Relaxed structures: Sr2HfZrP4

The Sr and Zr atoms of Sr2HfZrP4 were arranged in different patterns on the sites that they share. All patterns used one cell of 16 atoms with 6 of these sites, and the atoms and the lattice relaxed.

Sr2HfZrP4 (P2/m), P2/m order with 46% unlike pairs, relaxed in r2SCAN (VASP):
{"group": "P2/m", "cell": {"a": 6.791, "b": 3.921, "c": 7.244, "beta": 108.21}, "sites": [["Hf", "1f", 0, 0.5, 0.5], ["P", "2m", 0.2337, 0, 0.7082], ["P", "2n", 0.2611, 0.5, 0.2905], ["Sr", "1a", 0, 0, 0], ["Sr", "1e", 0.5, 0.5, 0], ["Zr", "1g", 0.5, 0, 0.5]]}

Sr2HfZrP4 (P2/m), P2/m order with 46% unlike pairs, relaxed in PBEsol (VASP):
{"group": "P2/m", "cell": {"a": 6.691, "b": 3.863, "c": 7.178, "beta": 108.1}, "sites": [["Hf", "1f", 0, 0.5, 0.5], ["P", "2m", 0.2346, 0, 0.71], ["P", "2n", 0.2609, 0.5, 0.2889], ["Sr", "1a", 0, 0, 0], ["Sr", "1e", 0.5, 0.5, 0], ["Zr", "1g", 0.5, 0, 0.5]]}

Sr2HfZrP4 (Cmmm), P2/m order with 62% unlike pairs, relaxed in r2SCAN (VASP):
{"group": "Cmmm", "cell": {"a": 8.014, "b": 11.14, "c": 4.006}, "sites": [["Hf", "2c", 0, 0.5, 0.5], ["P", "4g", 0.246, 0.5, 0], ["P", "4j", 0, 0.2523, 0.5], ["Sr", "4e", 0.25, 0.25, 0], ["Zr", "2d", 0, 0, 0.5]]}

Sr2HfZrP4 (Cmmm), P2/m order with 62% unlike pairs, relaxed in PBEsol (VASP):
{"group": "Cmmm", "cell": {"a": 7.901, "b": 11.009, "c": 3.95}, "sites": [["Hf", "2d", 0, 0, 0.5], ["P", "4g", 0.2467, 0, 0], ["P", "4j", 0, 0.248, 0.5], ["Sr", "4e", 0.25, 0.25, 0], ["Zr", "2c", 0, 0.5, 0.5]]}

Sr2HfZrP4 (Imma), relaxed in PBEsol (VASP):
{"group": "Imma", "cell": {"a": 7.79, "b": 11.201, "c": 8.004}, "sites": [["Hf", "4c", 0.25, 0.25, 0.25], ["P", "4e", 0, 0.25, 0.0353], ["P", "4e", 0, 0.25, 0.4768], ["P", "8g", 0.25, 0.0143, 0.25], ["Sr", "4a", 0, 0, 0], ["Sr", "4d", 0.25, 0.25, 0.75], ["Zr", "4b", 0, 0, 0.5]]}

Sr2HfZrP4 (P-1), relaxed in PBEsol (VASP):
{"group": "P-1", "cell": {"a": 7.791, "b": 7.903, "c": 7.908, "alpha": 60.77, "beta": 60.51, "gamma": 60.48}, "sites": [["Hf", "1d", 0.5, 0, 0], ["Hf", "1e", 0.5, 0.5, 0], ["P", "2i", 0.239, 0.261, 0.7646], ["P", "2i", 0.2515, 0.7162, 0.7838], ["P", "2i", 0.253, 0.2704, 0.2266], ["P", "2i", 0.2665, 0.7378, 0.2335], ["Sr", "1a", 0, 0, 0], ["Sr", "1b", 0, 0, 0.5], ["Sr", "1f", 0.5, 0, 0.5], ["Sr", "1h", 0.5, 0.5, 0.5], ["Zr", "1c", 0, 0.5, 0], ["Zr", "1g", 0, 0.5, 0.5]]}
